Relaxed structures: Ti6NbMoC4

In Ti6NbMoC4, one Ti atom in 12 (site 1 of 2) was replaced by Hf or Pb. All runs used one cell of 24 atoms, in which the atoms and the lattice relaxed.

Ti6NbMoC4 (R3m), relaxed in HSE06:
{"group": "R3m", "cell": {"a": 6.045, "c": 14.679}, "sites": [["C", "3a", 0, 0, 0.8751], ["C", "9b", 0.1682, 0.3364, 0.7092], ["Mo", "3a", 0, 0, 0.1203], ["Nb", "3a", 0, 0, 0.6283], ["Ti", "9b", 0.0087, 0.5043, 0.6246], ["Ti", "9b", 0.1705, 0.3409, 0.4583]]}

Ti6NbMoC4 (R3m), relaxed in HSE03:
{"group": "R3m", "cell": {"a": 6.05, "c": 14.694}, "sites": [["C", "3a", 0, 0, 0.8751], ["C", "9b", 0.1682, 0.3364, 0.7092], ["Mo", "3a", 0, 0, 0.1202], ["Nb", "3a", 0, 0, 0.6283], ["Ti", "9b", 0.0088, 0.5044, 0.6247], ["Ti", "9b", 0.1707, 0.3413, 0.4582]]}

Hf substituting for Ti (site 1 of 2) in Ti6NbMoC4 (R3m), 1 in 12, relaxed in r2SCAN:
24
Lattice="3.0581 -5.2968 0 3.0518 5.2931 -0.0044 -0.0092 3.5259 9.9087" pbc="T T T"
Nb 3.026 -1.784 0.569
Ti 1.465 0.846 0.618
Ti 4.596 0.839 0.631
Ti 3.024 3.561 0.631
C 3.042 5.288 1.844
Ti 3.077 -3.582 3.071
Ti 4.624 -0.862 3.084
Ti 1.495 -0.841 3.071
Mo 3.076 1.776 3.159
C 1.568 0.905 4.3
C 4.582 0.878 4.285
C 3.051 3.529 4.285
Nb 3.072 5.305 5.486
Ti 3.088 0.081 5.566
Ti 1.614 2.633 5.566
Hf 4.659 2.69 5.628
C 3.028 1.748 6.832
Ti 1.533 0.885 8.044
Ti 4.5 0.881 8.079
Ti 3.012 3.457 8.079
Mo 3.032 -1.781 8.168
C 3.01 -0.034 9.283
C 1.475 2.624 9.283
C 4.564 2.635 9.293

Hf substituting for Ti (site 1 of 2) in Ti6NbMoC4 (R3m), 1 in 12, relaxed in PBEsol:
24
Lattice="3.0333 -5.2538 0 3.0292 5.2514 -0.0046 -0.0088 3.4975 9.8339" pbc="T T T"
Nb 3.007 -1.766 0.569
Ti 1.458 0.842 0.615
Ti 4.559 0.837 0.624
Ti 3.005 3.53 0.624
C 3.018 5.245 1.829
Ti 3.05 -3.553 3.049
Ti 1.481 -0.836 3.049
Ti 4.583 -0.856 3.059
Mo 3.047 1.759 3.132
C 1.551 0.896 4.271
C 4.544 0.871 4.25
C 3.026 3.5 4.25
Nb 3.044 5.26 5.45
Ti 3.062 0.075 5.525
Ti 1.596 2.614 5.525
Hf 4.623 2.669 5.584
C 3.005 1.735 6.781
Ti 1.522 0.879 7.986
Ti 4.47 0.874 8.017
Ti 2.992 3.434 8.017
Mo 3.012 -1.763 8.1
C 2.991 -0.032 9.215
C 1.468 2.606 9.215
C 4.533 2.617 9.219

Hf substituting for Ti (site 1 of 2) in Ti6NbMoC4 (R3m), 1 in 12, relaxed in HSE06:
24
Lattice="3.0493 -5.2815 0 3.0224 5.266 0.012 0.0105 3.5271 9.8503" pbc="T T T"
Nb 3.004 -1.787 0.575
Ti 1.456 0.841 0.61
Ti 4.566 0.818 0.644
Ti 2.992 3.545 0.644
C 3.019 5.264 1.849
Ti 3.08 -3.567 3.05
Ti 4.595 -0.868 3.079
Ti 1.5 -0.83 3.05
Mo 3.072 1.774 3.143
C 1.569 0.906 4.276
C 4.565 0.868 4.268
C 3.034 3.519 4.268
Ti 3.079 0.093 5.539
Ti 1.62 2.621 5.539
Nb 3.05 5.282 5.456
Hf 4.65 2.685 5.602
C 3.019 1.743 6.802
Ti 1.537 0.887 8.011
Ti 4.489 0.887 8.042
Ti 3.013 3.444 8.042
Mo 3.046 -1.762 8.124
C 3.016 -0.025 9.235
C 1.486 2.625 9.235
C 4.554 2.629 9.251

Hf substituting for Ti (site 1 of 2) in Ti6NbMoC4 (R3m), 1 in 12, relaxed in HSE03:
24
Lattice="3.0489 -5.2808 0 3.0305 5.2702 0.0052 0.0023 3.5218 9.8581" pbc="T T T"
Nb 3.009 -1.784 0.571
Ti 1.456 0.841 0.611
Ti 4.573 0.824 0.637
Ti 3 3.548 0.637
C 3.024 5.267 1.844
Ti 3.075 -3.569 3.054
Ti 4.601 -0.864 3.076
Ti 1.495 -0.833 3.054
Mo 3.071 1.773 3.144
C 1.568 0.905 4.278
C 4.566 0.87 4.267
C 3.037 3.52 4.267
Ti 3.08 0.091 5.539
Ti 1.619 2.622 5.539
Nb 3.056 5.285 5.456
Hf 4.65 2.685 5.604
C 3.017 1.742 6.805
Ti 1.534 0.886 8.014
Ti 4.484 0.883 8.046
Ti 3.007 3.442 8.046
Mo 3.036 -1.768 8.132
C 3.009 -0.029 9.241
C 1.479 2.62 9.241
C 4.551 2.628 9.253

Pb substituting for Ti (site 1 of 2) in Ti6NbMoC4 (R3m), 1 in 12, relaxed in r2SCAN:
24
Lattice="3.1 -5.3694 0 3.0224 5.3246 0.0914 0.122 3.65 9.9763" pbc="T T T"
Nb 3.136 -1.769 0.618
Ti 4.682 0.846 0.682
Ti 1.546 0.893 0.689
Ti 3.073 3.632 0.682
C 3.034 5.331 1.941
Ti 4.59 -0.929 3.029
Ti 3.035 -3.695 3.14
Ti 1.417 -0.893 3.14
Mo 2.961 1.71 3.223
C 4.46 0.731 4.256
C 2.863 3.497 4.256
C 1.478 0.854 4.408
Nb 2.885 5.245 5.545
Ti 3.065 0.166 5.67
Ti 1.676 2.571 5.67
Pb 5.059 2.921 5.853
C 3.135 1.81 6.939
Ti 4.715 1.032 8.135
Ti 3.252 3.567 8.135
Ti 1.751 1.011 8.246
Mo 3.363 -1.638 8.287
C 3.294 0.102 9.404
C 1.735 2.802 9.404
C 4.804 2.774 9.369

Pb substituting for Ti (site 1 of 2) in Ti6NbMoC4 (R3m), 1 in 12, relaxed in PBEsol:
24
Lattice="3.0523 -5.2868 0 3.0325 5.2753 0.0534 0.0798 3.5706 9.9003" pbc="T T T"
Nb 3.11 -1.729 0.603
Ti 1.528 0.882 0.682
Ti 4.643 0.872 0.652
Ti 3.077 3.585 0.652
C 3.033 5.276 1.893
Ti 4.55 -0.898 2.985
Ti 2.979 -3.627 3.114
Ti 1.401 -0.893 3.114
Mo 2.931 1.692 3.166
C 4.434 0.763 4.21
C 2.878 3.458 4.21
C 1.464 0.845 4.358
Nb 2.899 5.198 5.475
Ti 3.035 0.149 5.596
Ti 1.647 2.554 5.596
Pb 4.987 2.879 5.788
C 3.076 1.776 6.867
Ti 4.631 0.991 8.062
Ti 3.174 3.515 8.062
Mo 3.25 -1.648 8.221
Ti 1.68 0.97 8.156
C 3.201 0.077 9.324
C 1.668 2.733 9.324
C 4.72 2.725 9.281

Pb substituting for Ti (site 1 of 2) in Ti6NbMoC4 (R3m), 1 in 12, relaxed in HSE06:
24
Lattice="3.0995 -5.3685 0 2.9794 5.2991 0.1108 0.1392 3.6593 9.9062" pbc="T T T"
Nb 3.104 -1.787 0.632
Ti 4.649 0.811 0.692
Ti 1.534 0.886 0.67
Ti 3.027 3.62 0.692
C 2.999 5.31 1.945
Ti 4.573 -0.939 3.029
Ti 3.054 -3.693 3.117
Ti 1.428 -0.877 3.117
Mo 2.957 1.707 3.203
C 4.445 0.715 4.24
C 2.841 3.492 4.24
C 1.479 0.854 4.379
Nb 2.852 5.226 5.522
Ti 3.052 0.169 5.638
Ti 1.673 2.559 5.638
Pb 5.021 2.899 5.809
C 3.136 1.811 6.903
Ti 4.7 1.039 8.096
Ti 3.25 3.551 8.096
Mo 3.38 -1.627 8.227
Ti 1.762 1.018 8.204
C 3.295 0.105 9.34
C 1.739 2.801 9.34
C 4.786 2.763 9.325

Pb substituting for Ti (site 1 of 2) in Ti6NbMoC4 (R3m), 1 in 12, relaxed in HSE03:
24
Lattice="3.0963 -5.3629 0 2.991 5.3021 0.1028 0.1312 3.651 9.9176" pbc="T T T"
Nb 3.11 -1.78 0.624
Ti 4.654 0.821 0.686
Ti 1.534 0.886 0.674
Ti 3.038 3.62 0.686
C 3.007 5.311 1.939
Ti 4.575 -0.934 3.026
Ti 3.046 -3.69 3.122
Ti 1.424 -0.88 3.122
Mo 2.957 1.707 3.206
C 4.447 0.721 4.239
C 2.848 3.491 4.239
C 1.479 0.854 4.381
Nb 2.862 5.228 5.52
Ti 3.054 0.169 5.639
Ti 1.673 2.56 5.639
Pb 5.024 2.901 5.815
C 3.132 1.808 6.906
Ti 4.696 1.035 8.102
Ti 3.244 3.55 8.102
Mo 3.367 -1.631 8.239
Ti 1.755 1.013 8.207
C 3.287 0.102 9.35
C 1.732 2.795 9.35
C 4.784 2.762 9.329
